Relaxed structures: MgPtCuIn

In MgPtCuIn, every Cu atom was replaced by Zn, Rh or Ag. Each began in the structure of MgPtCuIn, and the atoms and the lattice relaxed within its symmetry.

MgPtCuIn (F-43m), relaxed in LDA (VASP):
{"group": "F-43m", "cell": {"a": 6.297}, "sites": [["Cu", "4d", 0.25, 0.25, 0.75], ["In", "4b", 0, 0, 0.5], ["Mg", "4a", 0, 0, 0], ["Pt", "4c", 0.25, 0.25, 0.25]]}

MgPtCuIn (F-43m), relaxed in SG4 (VASP):
{"group": "F-43m", "cell": {"a": 6.353}, "sites": [["Cu", "4d", 0.25, 0.25, 0.75], ["In", "4b", 0, 0, 0.5], ["Mg", "4a", 0, 0, 0], ["Pt", "4c", 0.25, 0.25, 0.25]]}

MgPtCuIn (F-43m), relaxed in rSCAN (GPAW):
{"group": "F-43m", "cell": {"a": 6.383}, "sites": [["Cu", "4d", 0.25, 0.25, 0.75], ["In", "4b", 0, 0, 0.5], ["Mg", "4a", 0, 0, 0], ["Pt", "4c", 0.25, 0.25, 0.25]]}

MgPtZnIn (F-43m), unstable to distortion according to a learned potential, relaxed in PBEsol (our DFT code):
{"group": "F-43m", "cell": {"a": 6.468}, "sites": [["In", "4b", 0, 0, 0.5], ["Mg", "4a", 0, 0, 0], ["Pt", "4c", 0.25, 0.25, 0.25], ["Zn", "4d", 0.25, 0.25, 0.75]]}

MgPtZnIn (F-43m), unstable to distortion according to a learned potential, relaxed in LDA (VASP):
{"group": "F-43m", "cell": {"a": 6.406}, "sites": [["In", "4b", 0, 0, 0.5], ["Mg", "4a", 0, 0, 0], ["Pt", "4c", 0.25, 0.25, 0.25], ["Zn", "4d", 0.25, 0.25, 0.75]]}

MgPtZnIn (F-43m), unstable to distortion according to a learned potential, relaxed in rSCAN (GPAW):
{"group": "F-43m", "cell": {"a": 6.494}, "sites": [["In", "4b", 0, 0, 0.5], ["Mg", "4a", 0, 0, 0], ["Pt", "4c", 0.25, 0.25, 0.25], ["Zn", "4d", 0.25, 0.25, 0.75]]}

MgPtZnIn (F-43m), unstable to distortion according to a learned potential, relaxed in HSE06 (our DFT code):
{"group": "F-43m", "cell": {"a": 6.508}, "sites": [["In", "4b", 0, 0, 0.5], ["Mg", "4a", 0, 0, 0], ["Pt", "4c", 0.25, 0.25, 0.25], ["Zn", "4d", 0.25, 0.25, 0.75]]}

MgPtRhIn (F-43m), unstable to distortion according to a learned potential, relaxed in PBEsol (our DFT code):
{"group": "F-43m", "cell": {"a": 6.33}, "sites": [["In", "4b", 0, 0, 0.5], ["Mg", "4a", 0, 0, 0], ["Pt", "4c", 0.25, 0.25, 0.25], ["Rh", "4d", 0.25, 0.25, 0.75]]}

MgPtRhIn (F-43m), unstable to distortion according to a learned potential, relaxed in LDA (VASP):
{"group": "F-43m", "cell": {"a": 6.28}, "sites": [["In", "4b", 0, 0, 0.5], ["Mg", "4a", 0, 0, 0], ["Pt", "4c", 0.25, 0.25, 0.25], ["Rh", "4d", 0.25, 0.25, 0.75]]}

MgPtRhIn (F-43m), unstable to distortion according to a learned potential, relaxed in rSCAN (GPAW):
{"group": "F-43m", "cell": {"a": 6.367}, "sites": [["In", "4b", 0, 0, 0.5], ["Mg", "4a", 0, 0, 0], ["Pt", "4c", 0.25, 0.25, 0.25], ["Rh", "4d", 0.25, 0.25, 0.75]]}

MgPtRhIn (F-43m), unstable to distortion according to a learned potential, relaxed in HSE06 (our DFT code):
{"group": "F-43m", "cell": {"a": 6.345}, "sites": [["In", "4b", 0, 0, 0.5], ["Mg", "4a", 0, 0, 0], ["Pt", "4c", 0.25, 0.25, 0.25], ["Rh", "4d", 0.25, 0.25, 0.75]]}

MgPtAgIn (F-43m), relaxed in PBEsol (our DFT code):
{"group": "F-43m", "cell": {"a": 6.508}, "sites": [["Ag", "4d", 0.25, 0.25, 0.75], ["In", "4b", 0, 0, 0.5], ["Mg", "4a", 0, 0, 0], ["Pt", "4c", 0.25, 0.25, 0.25]]}

MgPtAgIn (F-43m), relaxed in LDA (VASP):
{"group": "F-43m", "cell": {"a": 6.446}, "sites": [["Ag", "4d", 0.25, 0.25, 0.75], ["In", "4b", 0, 0, 0.5], ["Mg", "4a", 0, 0, 0], ["Pt", "4c", 0.25, 0.25, 0.25]]}

MgPtAgIn (F-43m), relaxed in SG4 (VASP):
{"group": "F-43m", "cell": {"a": 6.504}, "sites": [["Ag", "4d", 0.25, 0.25, 0.75], ["In", "4b", 0, 0, 0.5], ["Mg", "4a", 0, 0, 0], ["Pt", "4c", 0.25, 0.25, 0.25]]}

MgPtAgIn (F-43m), relaxed in rSCAN (GPAW):
{"group": "F-43m", "cell": {"a": 6.549}, "sites": [["Ag", "4d", 0.25, 0.25, 0.75], ["In", "4b", 0, 0, 0.5], ["Mg", "4a", 0, 0, 0], ["Pt", "4c", 0.25, 0.25, 0.25]]}

MgPtAgIn (F-43m), relaxed in HSE06 (our DFT code):
{"group": "F-43m", "cell": {"a": 6.555}, "sites": [["Ag", "4d", 0.25, 0.25, 0.75], ["In", "4b", 0, 0, 0.5], ["Mg", "4a", 0, 0, 0], ["Pt", "4c", 0.25, 0.25, 0.25]]}

MgPtAgIn (F-43m), held on the lattice of MgPtCuIn, relaxed in r2SCAN (our DFT code):
{"group": "F-43m", "cell": {"a": 6.38}, "sites": [["Ag", "4d", 0.25, 0.25, 0.75], ["In", "4b", 0, 0, 0.5], ["Mg", "4a", 0, 0, 0], ["Pt", "4c", 0.25, 0.25, 0.25]]}

MgPtAgIn (F-43m), held on the lattice of MgPtCuIn, relaxed in PBEsol (our DFT code):
{"group": "F-43m", "cell": {"a": 6.354}, "sites": [["Ag", "4d", 0.25, 0.25, 0.75], ["In", "4b", 0, 0, 0.5], ["Mg", "4a", 0, 0, 0], ["Pt", "4c", 0.25, 0.25, 0.25]]}

MgPtAgIn (F-43m), held on the lattice of MgPtCuIn, relaxed in LDA (VASP):
{"group": "F-43m", "cell": {"a": 6.297}, "sites": [["Ag", "4d", 0.25, 0.25, 0.75], ["In", "4b", 0, 0, 0.5], ["Mg", "4a", 0, 0, 0], ["Pt", "4c", 0.25, 0.25, 0.25]]}

MgPtAgIn (F-43m), held on the lattice of MgPtCuIn, relaxed in rSCAN (GPAW):
{"group": "F-43m", "cell": {"a": 6.383}, "sites": [["Ag", "4d", 0.25, 0.25, 0.75], ["In", "4b", 0, 0, 0.5], ["Mg", "4a", 0, 0, 0], ["Pt", "4c", 0.25, 0.25, 0.25]]}

MgPtAgIn (F-43m), held on the lattice of MgPtCuIn, relaxed in HSE06 (our DFT code):
{"group": "F-43m", "cell": {"a": 6.401}, "sites": [["Ag", "4d", 0.25, 0.25, 0.75], ["In", "4b", 0, 0, 0.5], ["Mg", "4a", 0, 0, 0], ["Pt", "4c", 0.25, 0.25, 0.25]]}
